Relaxed structures: HfTi3O8

In HfTi3O8, one Ti atom in 9 (site 2 of 3) was replaced by Nb, Sb or Ta. All runs used one cell of 36 atoms, in which the atoms and the lattice relaxed.

Nb substituting for Ti (site 2 of 3) in HfTi3O8 (Cm), 1 in 9, relaxed in r2SCAN:
36
Lattice="-2.8112 0 7.1596 -5.286 -5.7935 -0.0166 5.286 -5.7935 0.0166" pbc="T T T"
Ti 0.085 -7.771 0.014
Ti 0.085 -3.816 0.014
O 1.926 -7.753 0.743
O -3.361 -5.793 0.725
O 1.926 -3.834 0.743
O -0.27 -7.731 1.905
O -5.563 -5.793 1.879
O -0.27 -3.856 1.905
Ti -3.75 -5.793 2.632
Ti 1.532 -7.739 2.664
Ti 1.532 -3.848 2.664
O -3.433 -7.716 2.796
O 1.857 -5.793 2.789
O -3.433 -3.87 2.796
O -1.931 -9.648 3.384
O -1.932 -5.793 3.381
O -1.931 -1.938 3.384
Hf -1.437 -7.721 3.588
Hf 3.805 -5.793 3.571
Hf -1.437 -3.866 3.588
O -4.785 -5.793 4.336
O 0.526 -7.722 4.363
O 0.526 -3.865 4.363
O -1.655 -7.725 5.609
O -6.973 -5.793 5.582
O -1.655 -3.862 5.609
Ti 0.248 -7.72 6.297
Nb -5.02 -5.793 6.3
Ti 0.248 -3.867 6.297
O -4.629 -7.728 6.426
O -4.629 -3.859 6.426
O 0.636 -5.793 6.461
O -3.18 -9.655 7.003
O -3.16 -5.793 7.015
O -3.18 -1.932 7.003
Ti 2.442 -5.793 7.166

Nb substituting for Ti (site 2 of 3) in HfTi3O8 (Cm), 1 in 9, relaxed in PBEsol:
36
Lattice="-2.8043 0 7.1436 -5.2686 -5.7806 -0.0148 5.2686 -5.7806 0.0148" pbc="T T T"
Ti 0.082 -7.753 0.014
Ti 0.082 -3.809 0.014
O 1.923 -7.734 0.741
O -3.35 -5.781 0.726
O 1.923 -3.827 0.741
O -0.272 -7.713 1.899
O -5.549 -5.781 1.875
O -0.272 -3.848 1.899
Ti -3.739 -5.781 2.626
Ti 1.525 -7.722 2.657
Ti 1.525 -3.839 2.657
O -3.425 -7.7 2.787
O 1.847 -5.781 2.78
O -3.425 -3.862 2.787
O -1.926 -9.627 3.38
O -1.927 -5.781 3.374
O -1.926 -1.934 3.38
Hf -1.432 -7.704 3.581
Hf 3.793 -5.781 3.561
Hf -1.432 -3.857 3.581
O -4.766 -5.781 4.326
O 0.527 -7.705 4.353
O 0.527 -3.856 4.353
O -1.65 -7.707 5.597
O -6.949 -5.781 5.572
O -1.65 -3.854 5.597
Ti 0.245 -7.703 6.283
Nb -5.006 -5.781 6.286
Ti 0.245 -3.859 6.283
O -4.618 -7.713 6.412
O 0.628 -5.781 6.443
O -4.618 -3.848 6.412
O -3.169 -9.634 6.987
O -3.149 -5.781 7
O -3.169 -1.927 6.987
Ti 2.431 -5.781 7.148

Sb substituting for Ti (site 2 of 3) in HfTi3O8 (Cm), 1 in 9, spin-polarized, relaxed in r2SCAN:
36
Lattice="-2.8105 0 7.1617 -5.3037 -5.7942 -0.024 5.3037 -5.7942 0.024" pbc="T T T"
Ti 0.072 -7.777 0.011
Ti 5.273 -5.794 0.037
Ti 0.072 -3.811 0.011
O -3.406 -5.794 0.734
O 1.941 -7.729 0.751
O 1.941 -3.86 0.751
O -0.258 -7.751 1.911
O -5.584 -5.794 1.873
O -0.258 -3.837 1.911
Ti -3.729 -5.794 2.641
Ti 1.541 -7.739 2.662
Ti 1.541 -3.849 2.662
O -3.419 -7.715 2.791
O 1.864 -5.794 2.8
O -3.419 -3.873 2.791
O -1.941 -9.652 3.384
O -1.911 -5.794 3.386
O -1.941 -1.937 3.384
Hf -1.43 -7.729 3.593
Hf 3.823 -5.794 3.558
Hf -1.43 -3.86 3.593
O -4.795 -5.794 4.304
O 0.532 -7.72 4.364
O 0.532 -3.869 4.364
O -1.652 -7.738 5.614
O -6.961 -5.794 5.578
O -1.652 -3.85 5.614
Ti 0.245 -7.71 6.304
Sb -5.048 -5.794 6.285
Ti 0.245 -3.878 6.304
O -4.636 -7.742 6.438
O -4.636 -3.846 6.438
O 0.648 -5.794 6.453
O -3.193 -9.665 6.998
O -3.175 -5.794 7.015
O -3.193 -1.924 6.998

Sb substituting for Ti (site 2 of 3) in HfTi3O8 (Cm), 1 in 9, spin-polarized, relaxed in PBEsol:
36
Lattice="-2.8075 0 7.1508 -5.3132 -5.7789 -0.0299 5.3132 -5.7789 0.0299" pbc="T T T"
Ti 0.073 -7.753 0.009
Ti 5.294 -5.779 0.042
Ti 0.073 -3.805 0.009
O -3.462 -5.779 0.746
O 1.954 -7.722 0.757
O 1.954 -3.836 0.757
O -0.249 -7.739 1.915
O -5.61 -5.779 1.872
O -0.249 -3.819 1.915
Ti 1.558 -7.728 2.631
Ti -3.766 -5.779 2.638
Ti 1.558 -3.83 2.631
O -3.426 -7.699 2.789
O 1.862 -5.779 2.783
O -3.426 -3.859 2.789
O -1.953 -9.619 3.375
O -1.934 -5.779 3.379
O -1.953 -1.939 3.375
Hf -1.427 -7.704 3.593
Hf 3.812 -5.779 3.56
Hf -1.427 -3.854 3.593
O -4.825 -5.779 4.255
O 0.535 -7.689 4.367
O 0.535 -3.869 4.367
O -1.635 -7.732 5.615
O -7.014 -5.779 5.552
O -1.635 -3.826 5.615
Ti 0.276 -7.683 6.282
Sb -5.052 -5.779 6.275
Ti 0.276 -3.875 6.282
O -4.595 -7.758 6.434
O -4.595 -3.8 6.434
O 0.641 -5.779 6.461
O -3.184 -9.649 6.995
O -3.128 -5.779 7.021
O -3.184 -1.908 6.995

Ta substituting for Ti (site 2 of 3) in HfTi3O8 (Cm), 1 in 9, relaxed in r2SCAN:
36
Lattice="-2.812 0 7.1658 -5.2825 -5.7941 -0.0147 5.2825 -5.7941 0.0147" pbc="T T T"
Ti 0.087 -7.771 0.016
Ti 0.087 -3.817 0.016
O 1.924 -7.75 0.743
O -3.351 -5.794 0.729
O 1.924 -3.838 0.743
O -0.271 -7.732 1.909
O -5.557 -5.794 1.882
O -0.271 -3.856 1.909
Ti -3.738 -5.794 2.632
Ti 1.528 -7.738 2.666
Ti 1.528 -3.85 2.666
O -3.43 -7.714 2.799
O 1.854 -5.794 2.792
O -3.43 -3.875 2.799
O -1.93 -9.651 3.388
O -1.927 -5.794 3.385
O -1.93 -1.938 3.388
Hf -1.436 -7.724 3.593
Hf 3.803 -5.794 3.569
Hf -1.436 -3.864 3.593
O -4.779 -5.794 4.345
O 0.527 -7.722 4.366
O 0.527 -3.866 4.366
O -1.656 -7.725 5.613
O -6.961 -5.794 5.59
O -1.656 -3.863 5.613
Ti 0.241 -7.72 6.299
Ta -5.023 -5.794 6.301
Ti 0.241 -3.868 6.299
O -4.637 -7.723 6.431
O -4.637 -3.866 6.431
O 0.632 -5.794 6.462
O -3.183 -9.655 7.007
O -3.166 -5.794 7.02
O -3.183 -1.934 7.007
Ti 2.431 -5.794 7.172

Ta substituting for Ti (site 2 of 3) in HfTi3O8 (Cm), 1 in 9, relaxed in PBEsol:
36
Lattice="-2.8057 0 7.1508 -5.2661 -5.7814 -0.0129 5.2661 -5.7814 0.0129" pbc="T T T"
Ti 0.085 -7.754 0.017
Ti 0.085 -3.809 0.017
O 1.921 -7.732 0.741
O -3.344 -5.781 0.73
O 1.921 -3.831 0.741
O -0.273 -7.716 1.903
O -5.544 -5.781 1.879
O -0.273 -3.847 1.903
Ti -3.729 -5.781 2.627
Ti 1.522 -7.722 2.659
Ti 1.522 -3.841 2.659
O -3.423 -7.697 2.792
O 1.844 -5.781 2.783
O -3.423 -3.865 2.792
O -1.926 -9.629 3.383
O -1.923 -5.781 3.379
O -1.926 -1.934 3.383
Hf -1.431 -7.707 3.586
Hf 3.79 -5.781 3.559
Hf -1.431 -3.856 3.586
O -4.762 -5.781 4.334
O 0.528 -7.705 4.358
O 0.528 -3.858 4.358
O -1.651 -7.708 5.602
O -6.942 -5.781 5.579
O -1.651 -3.854 5.602
Ti 0.239 -7.702 6.286
Ta -5.009 -5.781 6.288
Ti 0.239 -3.861 6.286
O -4.625 -7.71 6.418
O 0.624 -5.781 6.445
O -4.625 -3.853 6.418
O -3.173 -9.634 6.993
O -3.153 -5.781 7.007
O -3.173 -1.928 6.993
Ti 2.42 -5.781 7.156
